Crystal record: Ba2IrRhSb2F2 (P-4m2)

Ba2IrRhSb2F2 was derived from BaRhSbF (P4/nmm) by replacing 50% of the Rh by Ir in an ordered pattern.

How was it computed?
VASP relaxed the cell in r2SCAN, with PBE PAW potentials (F, Rh_pv, Sb, Ba_sv_GW, Ir), a 520 eV cutoff, Gaussian smearing of 0.1 eV. That geometry also served for the hybrid HSE06 (VASP). A copy was also relaxed with PBEsol (GPAW).

Computing times, on virtual CPUs of a shared Intel Xeon server
Method | k-points | One run
r2SCAN (VASP) | 9×9×4 | not given
r2SCAN (GPAW) | 9×9×4 | 2.5 min on 8 CPUs
PBEsol (GPAW) | 9×9×4 | 3.3 min on 2 CPUs
HSE06 (VASP) | 8×8×4 | not given
PBEsol+DMFT (w2dynamics) | 8×8×4 | not given
One run is the wall time to compute the 8-atom cell from scratch, at fixed geometry with those k-points, plus any analysis of its bands, orbitals and charges, which differs between methods. HSE06 (VASP) takes its exact exchange from every second k-point along each axis. DMFT's k-points and times are for primitive cells, which can have fewer atoms, and one run covers its bands and all the iterations of its loop.

A machine-learned potential finds that this structure, once disturbed, distorts and gains at least 19 meV per atom. HSE06 tends to make a metal's bands too wide and its moments too large, so a GGA is often nearer to measurement. The density of states is a broadened average over interpolated bands, and can be 20% or more from the value at the Fermi level itself.

Where are the atoms?
data_Ba2IrRhSb2F2
_symmetry_space_group_name_H-M 'P-4m2'
_symmetry_Int_Tables_number 115
_cell_length_a 4.405
_cell_length_b 4.405
_cell_length_c 9.403
_cell_angle_alpha 90
_cell_angle_beta 90
_cell_angle_gamma 90
loop_
_atom_site_label
_atom_site_fract_x
_atom_site_fract_y
_atom_site_fract_z
F1 0 0 0.5
F2 0.5 0.5 0.5
Ir1 0 0 0
Rh1 0.5 0.5 0
Sb1 0.5 0 0.1487
Ba1 0 0.5 0.343

What is known of its stability?
At 0 K, the machine-learned potential PET-MAD-S 1.6 finds no imaginary vibration in a supercell of 32 atoms.

What does the calculation predict?
Property | r2SCAN | HSE06 | PBEsol
Formation energy (eV/atom) | −2.028 | n/a | −1.799
Volume per atom (Å³) | 22.81 | n/a | 22.20
Density of states at E_F (states/eV per atom) | 0.51 | 0.32 | 0.55

It has no band gap in r2SCAN, and the states at the Fermi level are mainly Rh d and Ir d. It has none in HSE06 either. Dynamical mean-field theory (PBEsol+DMFT in w2dynamics; U = 4.5 eV and J = 0.67 eV on Rh d; a static U of 12 eV on F p and 2 eV on Sb p) describes the paramagnet at 600 K. Such results depend on U and J, and some true Mott insulators stay metals. The paramagnet is a Fermi liquid. It has a mass enhancement of 1.0 and no large unscreened d moment.